Relaxed structures: CrP

Films of CrP with (001) faces were cut to different thicknesses. Each has the bulk's composition, and bare surfaces. The in-plane lattice was held at the bulk's, and all atoms relaxed.

The (001) surface of CrP (Pnma), 5.9 Å film, relaxed in PBE (Quantum ESPRESSO) (doubtful):
8
Lattice="5.3313 0 0 0 3.0632 0 0 0 18.1707" pbc="T T F"
P 1.578 2.297 6.548
Cr 0.044 0.766 7.326
Cr 2.705 0.766 7.944
P 4.326 2.297 8.719
P 1.005 0.766 9.451
Cr 2.626 2.297 10.227
Cr 5.287 2.297 10.844
P 3.754 0.766 11.622

The (001) surface of CrP (Pnma), 8.9 Å film, relaxed in PBE (Quantum ESPRESSO) (doubtful):
12
Lattice="5.3313 0 0 0 3.0632 0 0 0 21.1406" pbc="T T F"
P 1.601 2.297 6.532
Cr 0.055 0.766 7.337
Cr 2.721 0.766 7.911
P 4.367 2.297 8.714
P 1.016 0.766 9.469
Cr 2.64 2.297 10.193
Cr 5.306 2.297 10.948
P 3.681 0.766 11.671
P 1.702 2.297 12.427
Cr 0.056 0.766 13.229
Cr 2.72 0.766 13.804
P 4.267 2.297 14.609

The (001) surface of CrP (Pnma), 11.9 Å film, relaxed in PBE (Quantum ESPRESSO) (doubtful):
16
Lattice="5.3313 0 0 0 3.0632 0 0 0 24.1106" pbc="T T F"
P 1.565 2.297 6.546
Cr 0.01 0.766 7.329
Cr 2.694 0.766 7.919
P 4.339 2.297 8.718
P 0.981 0.766 9.459
Cr 2.609 2.297 10.201
Cr 5.285 2.297 10.932
P 3.646 0.766 11.661
P 1.686 2.297 12.45
Cr 0.047 0.766 13.178
Cr 2.722 0.766 13.91
P 4.35 2.297 14.652
P 0.992 0.766 15.393
Cr 2.638 2.297 16.192
Cr 5.321 2.297 16.781
P 3.766 0.766 17.564
